Relaxed structures: In5Ga3Se4S4

One point defect at a time was put into In5Ga3Se4S4: Ga vacancy (site 2 of 3); In vacancy (site 1 of 5). The perfect cell has 48 atoms. Its lattice was held, and the atoms relaxed.

In5Ga3Se4S4 (P3m1), relaxed in rVV10:
{"group": "P3m1", "cell": {"a": 3.925, "c": 32.388}, "sites": [["Ga", "1a", 0, 0, 0.2065], ["Ga", "1a", 0, 0, 0.2831], ["Ga", "1b", "1/3", "2/3", 0.0478], ["In", "1a", 0, 0, 0.7151], ["In", "1a", 0, 0, 0.8025], ["In", "1b", "1/3", "2/3", 0.4478], ["In", "1b", "1/3", "2/3", 0.5352], ["In", "1b", "1/3", "2/3", 0.9654], ["S", "1b", "1/3", "2/3", 0.8393], ["S", "1c", "2/3", "1/3", 0.0778], ["S", "1c", "2/3", "1/3", 0.4109], ["S", "1c", "2/3", "1/3", 0.9287], ["Se", "1b", "1/3", "2/3", 0.1713], ["Se", "1b", "1/3", "2/3", 0.3183], ["Se", "1b", "1/3", "2/3", 0.6722], ["Se", "1c", "2/3", "1/3", 0.5781]]}

A neutral Ga vacancy (site 2 of 3) in In5Ga3Se4S4 (P3m1), 48-atom cell, spin-polarized, relaxed in rVV10:
{"group": "P31m", "cell": {"a": 6.798, "c": 32.388}, "sites": [["Ga", "1a", 0, 0, 0.1975], ["Ga", "2b", "1/3", "2/3", 0.2176], ["Ga", "2b", "1/3", "2/3", 0.2976], ["Ga", "3c", 0, 0.3334, 0.0494], ["In", "1a", 0, 0, 0.7138], ["In", "1a", 0, 0, 0.8014], ["In", "2b", "1/3", "2/3", 0.7138], ["In", "2b", "1/3", "2/3", 0.8014], ["In", "3c", 0, 0.3333, 0.5318], ["In", "3c", 0, 0.3333, 0.9668], ["In", "3c", 0, 0.3333, 0.4442], ["S", "3c", 0, 0.3333, 0.8385], ["S", "3c", 0, 0.6665, 0.4073], ["S", "3c", 0, 0.6665, 0.0796], ["S", "3c", 0, 0.6666, 0.93], ["Se", "3c", 0, 0.301, 0.3113], ["Se", "3c", 0, 0.3333, 0.6709], ["Se", "3c", 0, 0.3419, 0.1763], ["Se", "3c", 0, 0.6666, 0.5749]]}

A neutral In vacancy (site 1 of 5) in In5Ga3Se4S4 (P3m1), 48-atom cell, relaxed in rVV10:
47
Lattice="0 6.798 0 -5.8872 3.399 0 0 0 32.388" pbc="T T T"
In -5.725 5.578 1.242
In -1.803 5.573 1.242
In -3.767 2.178 1.253
S -1.798 1.041 2.425
S -3.764 4.448 2.44
S -5.732 7.839 2.44
S -3.65 8.905 5.309
S -5.662 5.441 5.473
S -1.656 5.581 5.472
In -1.737 3.257 6.614
In -3.689 6.672 6.614
In -5.518 9.983 6.637
Se -4.982 9.672 9.299
In -2.316 3.698 9.363
In -4.361 6.953 9.363
Se -0.457 2.317 10.605
Se -2.237 6.032 10.608
Se -4.041 4.584 13.518
Se -0.107 4.6 13.518
Se -2.097 8.005 13.576
In -0.102 2.336 14.913
In -2.078 5.712 14.913
In -4.065 9.141 14.955
In -0.087 2.322 17.756
In -2.059 5.707 17.757
In -4.026 9.119 17.79
S -4.02 4.591 18.983
S -0.102 4.579 18.983
S -2.048 7.977 18.96
Se -3.915 2.262 22.066
Se -5.878 5.661 22.065
Se -1.953 5.662 22.065
Ga -5.876 3.394 23.208
Ga -1.951 3.395 23.208
Ga -3.914 6.793 23.208
Ga -5.869 3.39 25.698
Ga -1.944 3.391 25.699
Ga -3.907 6.789 25.699
Se -3.904 2.256 26.842
Se -5.867 5.655 26.843
Se -1.942 5.655 26.843
S -1.82 1.055 29.979
S -3.781 4.451 29.972
S -5.742 7.852 29.972
Ga -3.783 2.188 30.959
Ga -5.741 5.586 30.952
Ga -1.818 5.583 30.952
